Relaxed structures: MgCdC12

Hydrostatic pressure was applied to MgCdC12. The atoms and the lattice relaxed at each pressure.

MgCdC12 (P6/mmm), unstable to distortion according to a learned potential, relaxed in PBEsol (GPAW) (doubtful):
{"group": "P6/mmm", "cell": {"a": 4.311, "c": 10.286}, "sites": [["C", "12n", 0, 0.3339, 0.1815], ["Cd", "1b", 0, 0, 0.5], ["Mg", "1a", 0, 0, 0]]}

MgCdC12 (P6/mmm), at 5 GPa, relaxed in PBEsol (GPAW):
{"group": "P6/mmm", "cell": {"a": 4.287, "c": 9.278}, "sites": [["C", "12n", 0, 0.3341, 0.1977], ["Cd", "1b", 0, 0, 0.5], ["Mg", "1a", 0, 0, 0]]}

MgCdC12 (P6/mmm), at 10 GPa, relaxed in PBEsol (GPAW):
{"group": "P6/mmm", "cell": {"a": 4.268, "c": 8.826}, "sites": [["C", "12n", 0, 0.3343, 0.204], ["Cd", "1b", 0, 0, 0.5], ["Mg", "1a", 0, 0, 0]]}

MgCdC12 (P6/mmm), at 15 GPa, relaxed in PBEsol (GPAW):
{"group": "P6/mmm", "cell": {"a": 4.253, "c": 8.473}, "sites": [["C", "12n", 0, 0.3346, 0.2087], ["Cd", "1b", 0, 0, 0.5], ["Mg", "1a", 0, 0, 0]]}

MgCdC12 (P6/mmm), at 20 GPa, relaxed in PBEsol (GPAW):
{"group": "P6/mmm", "cell": {"a": 4.241, "c": 8.16}, "sites": [["C", "12n", 0, 0.3349, 0.213], ["Cd", "1b", 0, 0, 0.5], ["Mg", "1a", 0, 0, 0]]}
